Relaxed structures: Tl2Pb2S3

In Tl2Pb2S3, a fraction x of the Pb atoms was replaced by Sn. Every composition used one cell of 7 atoms with 2 of these sites, and the atoms and the lattice relaxed.

Tl2Pb2S3 (C2/m), relaxed in r2SCAN (our DFT code):
{"group": "C2/m", "cell": {"a": 14.036, "b": 4.181, "c": 6.948, "beta": 95.27}, "sites": [["Pb", "4i", 0.1296, 0.5, 0.8734], ["S", "2a", 0, 0, 0], ["S", "4i", 0.2271, 0.5, 0.2223], ["Tl", "4i", 0.1141, 0, 0.3891]]}

Tl2Pb2S3 (C2/m), relaxed in PBEsol (our DFT code):
{"group": "C2/m", "cell": {"a": 13.856, "b": 4.13, "c": 6.678, "beta": 94.62}, "sites": [["Pb", "4i", 0.1295, 0.5, 0.8646], ["S", "2a", 0, 0, 0], ["S", "4i", 0.227, 0.5, 0.228], ["Tl", "4i", 0.1128, 0, 0.3969]]}

Tl2Pb2S3 (C2/m), relaxed in LDA (VASP):
{"group": "C2/m", "cell": {"a": 13.711, "b": 4.085, "c": 6.516, "beta": 94.36}, "sites": [["Pb", "4i", 0.1293, 0.5, 0.8579], ["S", "2a", 0, 0, 0], ["S", "4i", 0.2259, 0.5, 0.23], ["Tl", "4i", 0.1115, 0, 0.4008]]}

Tl2SnPbS3 (Cm), relaxed in PBEsol (our DFT code):
{"group": "Cm", "cell": {"a": 13.682, "b": 4.077, "c": 6.654, "beta": 95.11}, "sites": [["Pb", "2a", 0.1292, 0.5, 0.8633], ["S", "2a", 0.2296, 0.5, 0.2273], ["S", "2a", 0.2744, 0, 0.7834], ["S", "2a", 0.4938, 0.5, 0.0052], ["Sn", "2a", 0.3718, 0, 0.1336], ["Tl", "2a", 0.1128, 0, 0.3948], ["Tl", "2a", 0.3885, 0.5, 0.5924]]}

Tl2SnPbS3 (Cm), relaxed in LDA (VASP):
{"group": "Cm", "cell": {"a": 13.546, "b": 4.038, "c": 6.509, "beta": 94.83}, "sites": [["Pb", "2a", 0.1285, 0.5, 0.8575], ["S", "2a", 0.2287, 0.5, 0.2291], ["S", "2a", 0.2752, 0, 0.7806], ["S", "2a", 0.4941, 0.5, 0.0062], ["Sn", "2a", 0.3715, 0, 0.1381], ["Tl", "2a", 0.1122, 0, 0.399], ["Tl", "2a", 0.3898, 0.5, 0.5895]]}

Tl2SnPbS3 (Cm), relaxed in r2SCAN+rVV10+SOC (our DFT code):
{"group": "Cm", "cell": {"a": 13.743, "b": 4.093, "c": 6.726, "beta": 95.56}, "sites": [["Pb", "2a", 0.1322, 0.5, 0.8628], ["S", "2a", 0.2262, 0.5, 0.2257], ["S", "2a", 0.2753, 0, 0.7893], ["S", "2a", 0.4908, 0.5, 0.0051], ["Sn", "2a", 0.375, 0, 0.1333], ["Tl", "2a", 0.1118, 0, 0.3916], ["Tl", "2a", 0.3888, 0.5, 0.5921]]}

Tl2Sn2S3 (C2/m), relaxed in PBEsol (our DFT code):
{"group": "C2/m", "cell": {"a": 13.457, "b": 4.039, "c": 6.669, "beta": 95.81}, "sites": [["S", "2a", 0, 0, 0], ["S", "4i", 0.2288, 0.5, 0.2147], ["Sn", "4i", 0.1277, 0.5, 0.8656], ["Tl", "4i", 0.1117, 0, 0.402]]}
